Relaxed structures: Hf5Zr3N8

The amount of C in Hf5Zr3N8 was varied, by putting it in place of one N atom (site 1 of 4) in cells of 32 and 16 atoms. In each cell the atoms and the lattice relaxed.

Hf5Zr3N8 (P2/m), relaxed in PBEsol (VASP):
{"group": "P2/m", "cell": {"a": 5.536, "b": 3.189, "c": 10.589, "beta": 100.08}, "sites": [["Hf", "1b", 0, 0.5, 0], ["Hf", "1d", 0.5, 0, 0], ["Hf", "1h", 0.5, 0.5, 0.5], ["Hf", "2m", 0.249, 0, 0.2491], ["N", "2m", 0.1224, 0, 0.8787], ["N", "2m", 0.3841, 0, 0.6235], ["N", "2n", 0.1342, 0.5, 0.373], ["N", "2n", 0.3711, 0.5, 0.1232], ["Zr", "1c", 0, 0, 0.5], ["Zr", "2n", 0.2487, 0.5, 0.7496]]}

C substituting for N (site 1 of 4) in Hf5Zr3N8 (P2/m), 6.25% C, relaxed in r2SCAN (VASP):
32
Lattice="0 6.4241 0 5.5892 -3.2121 -0.0073 -3.7123 0 -10.485" pbc="T T T"
Hf 1.868 -1.589 -10.483
Hf -0.901 0 -10.485
Hf 1.868 1.589 -10.483
C 0.957 0 -9.208
N -1.872 1.603 -9.199
N 0.971 3.212 -9.225
N -1.872 4.821 -9.199
Zr 0.028 -1.594 -7.861
Hf -2.786 0 -7.876
Hf 2.784 0 -7.889
Zr 0.028 1.594 -7.861
N 1.947 -1.617 -6.578
N 1.947 1.617 -6.578
N -0.996 0 -6.531
N -0.987 3.212 -6.52
Hf 3.73 -1.604 -5.244
Zr 0.944 0 -5.244
Hf 3.73 1.604 -5.244
Zr 0.944 3.212 -5.222
N 2.873 0 -3.952
N 2.877 3.212 -3.953
N -0.072 1.603 -3.908
N -0.072 4.821 -3.908
Zr 1.855 1.609 -2.652
Zr 1.855 4.816 -2.652
Hf -0.925 0 -2.621
Hf -0.923 3.212 -2.611
N 3.746 -1.618 -1.306
N 0.903 0 -1.286
N 3.746 1.618 -1.306
N 0.919 3.212 -1.28
Hf 2.794 3.212 -0.003

C substituting for N (site 1 of 4) in Hf5Zr3N8 (P2/m), 6.25% C, relaxed in PBEsol (VASP):
32
Lattice="0 6.3907 0 5.5507 -3.1954 -0.0042 -3.6926 0 -10.4297" pbc="T T T"
Hf 1.853 -1.586 -10.43
Hf 1.853 1.586 -10.43
C 0.942 0 -9.151
N 0.954 3.195 -9.166
N -1.86 1.595 -9.146
N -1.86 4.795 -9.146
Zr 0.017 -1.591 -7.818
Hf -2.771 0 -7.833
Hf 2.769 0 -7.84
Zr 0.017 1.591 -7.818
N 1.914 -1.606 -6.537
N -0.978 0 -6.5
N 1.914 1.606 -6.537
N -0.972 3.195 -6.488
Hf 3.703 -1.596 -5.213
Zr 0.932 0 -5.217
Hf 3.703 1.596 -5.213
Zr 0.932 3.195 -5.201
N 2.834 0 -3.927
N -0.055 1.596 -3.891
N 2.836 3.195 -3.928
N -0.055 4.795 -3.891
Zr 1.845 -1.598 -2.628
Hf -0.921 0 -2.606
Hf 4.63 0 -2.601
Zr 1.845 1.598 -2.628
N 3.717 -1.607 -1.298
N 0.902 0 -1.286
N 3.717 1.607 -1.298
N 0.915 3.195 -1.279
Hf 2.786 0 -0.002
Hf 2.775 3.195 -0.002

C substituting for N (site 1 of 4) in Hf5Zr3N8 (P2/m), 12.5% C, relaxed in r2SCAN (VASP):
16
Lattice="0 -3.2167 0 -5.598 0 0.0084 1.8819 0 -10.5188" pbc="T T T"
Hf 1.869 -1.608 -10.502
Hf -0.9 0 -10.507
N -1.868 -1.608 -9.223
C 0.96 0 -9.231
Zr 0.033 -1.608 -7.887
Hf -2.806 0 -7.902
N -3.648 -1.608 -6.583
N -0.987 0 -6.527
Hf -1.865 -1.608 -5.243
Zr -4.645 0 -5.221
N -2.713 0 -3.953
N -0.077 -1.608 -3.917
Zr -3.742 -1.608 -2.668
Hf -0.924 0 -2.63
N -1.853 -1.608 -1.313
N -4.681 0 -1.296

C substituting for N (site 1 of 4) in Hf5Zr3N8 (P2/m), 12.5% C, relaxed in PBEsol (VASP):
16
Lattice="0 -3.2009 0 -5.5572 0 0.0061 1.8639 0 -10.4585" pbc="T T T"
Hf 1.855 -1.6 -10.451
Hf -0.904 0 -10.453
N -1.855 -1.6 -9.168
C 0.946 0 -9.173
Hf -2.781 0 -7.853
Zr 0.022 -1.6 -7.839
N -3.639 -1.6 -6.542
N -0.972 0 -6.496
Hf -1.85 -1.6 -5.214
Zr -4.619 0 -5.205
N -0.055 -1.6 -3.899
N -2.716 0 -3.931
Zr -3.709 -1.6 -2.64
Hf -0.922 0 -2.614
N -1.84 -1.6 -1.304
N -4.645 0 -1.296
